Computed properties of Nb2ZrVB3 (Cm)

This crystal was modelled from Nb2V2C3 (C2/m) by replacing C by B, then replacing 50% of the V by Zr in an ordered pattern.

r2SCAN: meta-GGA DFT (our DFT code), gave the structure
HSE06: hybrid DFT (our DFT code), relaxed for itself
PBEsol: plane-wave DFT (our DFT code), relaxed for itself

Computing times, on virtual CPUs of a shared AMD EPYC server
Method | k-points | One run
r2SCAN (our DFT code) | 11×11×7 | 2.2 min on 1 CPU
PBEsol (our DFT code) | 11×11×7 | 94 s on 1 CPU
r2SCAN (our DFT code, second run) | 11×11×7 | 2.9 min on 1 CPU
r2SCAN-L (VASP) | 11×11×7 | not given
HSE06 (our DFT code) | 9×9×6 | 1.7 min on 4 CPUs
One run is the wall time to compute the 7-atom cell from scratch, at fixed geometry with those k-points, plus any analysis of its bands, orbitals and charges, which differs between methods.

HSE06 tends to make a metal's bands too wide and its moments too large, so a GGA is often nearer to measurement. The density of states is a broadened average over interpolated bands, and can be 20% or more from the value at the Fermi level itself.

{"space_group": "Cm (No. 8)", "abc_angstrom": [10.683, 3.268, 5.538], "angles": [90, 98.8, 90], "sites": [["B", "2a", 0.9957, 0, 0.9706], ["B", "2a", 0.2582, 0, 0.7514], ["B", "2a", 0.758, 0, 0.2619], ["Zr", "2a", 0.1199, 0, 0.3808], ["V", "2a", 0.8614, 0, 0.6303], ["Nb", "2a", 0.3757, 0, 0.1138], ["Nb", "2a", 0.6312, 0, 0.8911]]}

Property | r2SCAN | HSE06 | PBEsol
Formation energy (eV/atom) | −0.439 | −0.486 | −0.395
Volume per atom (Å³) | 13.65 | 13.44 | 13.31
Bulk modulus (GPa) | 172 | 182 | 178
Density of states within 0.4 eV of E_F (states/eV per atom) | 0.47 | 0.36 | 0.51
Shear modulus (GPa) | 102 | 111 | 99
Debye temperature from elasticity (K) | 558 | 580 | 547

It has no band gap in r2SCAN, and the states at the Fermi level are mainly V d and Nb d. It has none in HSE06 either.

At 0 K, PBEsol finds no imaginary vibration at the zone centre. Its r2SCAN energy of mixing from Nb2V2B3 and Nb2Zr2B3 in the C2/m structure is +53 meV/atom.